Relaxed structures: BaSrSi

In BaSrSi, every Si atom was replaced by Ge or Sn. Each began in the structure of BaSrSi, and the atoms and the lattice relaxed within its symmetry.

BaSrSi (F-43m), relaxed in vdW-DF2 (VASP):
{"group": "F-43m", "cell": {"a": 7.958}, "sites": [["Ba", "4a", 0, 0, 0], ["Si", "4c", 0.25, 0.25, 0.25], ["Sr", "4b", 0, 0, 0.5]]}

BaSrSi (F-43m), relaxed in AM05 (Quantum ESPRESSO):
{"group": "F-43m", "cell": {"a": 7.756}, "sites": [["Ba", "4a", 0, 0, 0], ["Si", "4c", 0.25, 0.25, 0.25], ["Sr", "4b", 0, 0, 0.5]]}

BaSrSi (F-43m), relaxed in MS2 (VASP):
{"group": "F-43m", "cell": {"a": 7.81}, "sites": [["Ba", "4a", 0, 0, 0], ["Si", "4c", 0.25, 0.25, 0.25], ["Sr", "4b", 0, 0, 0.5]]}

BaSrSi (F-43m), relaxed in HSE12 (VASP):
{"group": "F-43m", "cell": {"a": 7.829}, "sites": [["Ba", "4a", 0, 0, 0], ["Si", "4c", 0.25, 0.25, 0.25], ["Sr", "4b", 0, 0, 0.5]]}

BaSrGe (F-43m), relaxed in PBEsol (VASP):
{"group": "F-43m", "cell": {"a": 7.758}, "sites": [["Ba", "4a", 0, 0, 0], ["Ge", "4c", 0.25, 0.25, 0.25], ["Sr", "4b", 0, 0, 0.5]]}

BaSrGe (F-43m), relaxed in vdW-DF2 (VASP):
{"group": "F-43m", "cell": {"a": 8.033}, "sites": [["Ba", "4a", 0, 0, 0], ["Ge", "4c", 0.25, 0.25, 0.25], ["Sr", "4b", 0, 0, 0.5]]}

BaSrGe (F-43m), relaxed in AM05 (Quantum ESPRESSO):
{"group": "F-43m", "cell": {"a": 7.797}, "sites": [["Ba", "4a", 0, 0, 0], ["Ge", "4c", 0.25, 0.25, 0.25], ["Sr", "4b", 0, 0, 0.5]]}

BaSrGe (F-43m), relaxed in MS2 (VASP):
{"group": "F-43m", "cell": {"a": 7.847}, "sites": [["Ba", "4a", 0, 0, 0], ["Ge", "4c", 0.25, 0.25, 0.25], ["Sr", "4b", 0, 0, 0.5]]}

BaSrGe (F-43m), relaxed in HSE12 (VASP):
{"group": "F-43m", "cell": {"a": 7.874}, "sites": [["Ba", "4a", 0, 0, 0], ["Ge", "4c", 0.25, 0.25, 0.25], ["Sr", "4b", 0, 0, 0.5]]}

BaSrSn (F-43m), relaxed in HSE06 (VASP):
{"group": "F-43m", "cell": {"a": 8.239}, "sites": [["Ba", "4a", 0, 0, 0], ["Sn", "4c", 0.25, 0.25, 0.25], ["Sr", "4b", 0, 0, 0.5]]}

BaSrSn (F-43m), relaxed in PBEsol (VASP):
{"group": "F-43m", "cell": {"a": 8.12}, "sites": [["Ba", "4a", 0, 0, 0], ["Sn", "4c", 0.25, 0.25, 0.25], ["Sr", "4b", 0, 0, 0.5]]}

BaSrSn (F-43m), relaxed in vdW-DF2 (VASP):
{"group": "F-43m", "cell": {"a": 8.379}, "sites": [["Ba", "4a", 0, 0, 0], ["Sn", "4c", 0.25, 0.25, 0.25], ["Sr", "4b", 0, 0, 0.5]]}

BaSrSn (F-43m), relaxed in AM05 (Quantum ESPRESSO):
{"group": "F-43m", "cell": {"a": 8.157}, "sites": [["Ba", "4a", 0, 0, 0], ["Sn", "4c", 0.25, 0.25, 0.25], ["Sr", "4b", 0, 0, 0.5]]}

BaSrSn (F-43m), relaxed in MS2 (VASP):
{"group": "F-43m", "cell": {"a": 8.201}, "sites": [["Ba", "4a", 0, 0, 0], ["Sn", "4c", 0.25, 0.25, 0.25], ["Sr", "4b", 0, 0, 0.5]]}

BaSrSn (F-43m), relaxed in HSE12 (VASP):
{"group": "F-43m", "cell": {"a": 8.234}, "sites": [["Ba", "4a", 0, 0, 0], ["Sn", "4c", 0.25, 0.25, 0.25], ["Sr", "4b", 0, 0, 0.5]]}

BaSrGe (F-43m), held on the lattice of BaSrSi, relaxed in HSE06 (VASP):
{"group": "F-43m", "cell": {"a": 7.836}, "sites": [["Ba", "4a", 0, 0, 0], ["Ge", "4c", 0.25, 0.25, 0.25], ["Sr", "4b", 0, 0, 0.5]]}

BaSrGe (F-43m), held on the lattice of BaSrSi, relaxed in PBEsol (VASP):
{"group": "F-43m", "cell": {"a": 7.721}, "sites": [["Ba", "4a", 0, 0, 0], ["Ge", "4c", 0.25, 0.25, 0.25], ["Sr", "4b", 0, 0, 0.5]]}

BaSrGe (F-43m), held on the lattice of BaSrSi, relaxed in vdW-DF2 (VASP):
{"group": "F-43m", "cell": {"a": 7.958}, "sites": [["Ba", "4a", 0, 0, 0], ["Ge", "4c", 0.25, 0.25, 0.25], ["Sr", "4b", 0, 0, 0.5]]}

BaSrGe (F-43m), held on the lattice of BaSrSi, relaxed in AM05 (Quantum ESPRESSO):
{"group": "F-43m", "cell": {"a": 7.756}, "sites": [["Ba", "4a", 0, 0, 0], ["Ge", "4c", 0.25, 0.25, 0.25], ["Sr", "4b", 0, 0, 0.5]]}

BaSrGe (F-43m), held on the lattice of BaSrSi, relaxed in MS2 (VASP):
{"group": "F-43m", "cell": {"a": 7.81}, "sites": [["Ba", "4a", 0, 0, 0], ["Ge", "4c", 0.25, 0.25, 0.25], ["Sr", "4b", 0, 0, 0.5]]}

BaSrGe (F-43m), held on the lattice of BaSrSi, relaxed in HSE12 (VASP):
{"group": "F-43m", "cell": {"a": 7.829}, "sites": [["Ba", "4a", 0, 0, 0], ["Ge", "4c", 0.25, 0.25, 0.25], ["Sr", "4b", 0, 0, 0.5]]}
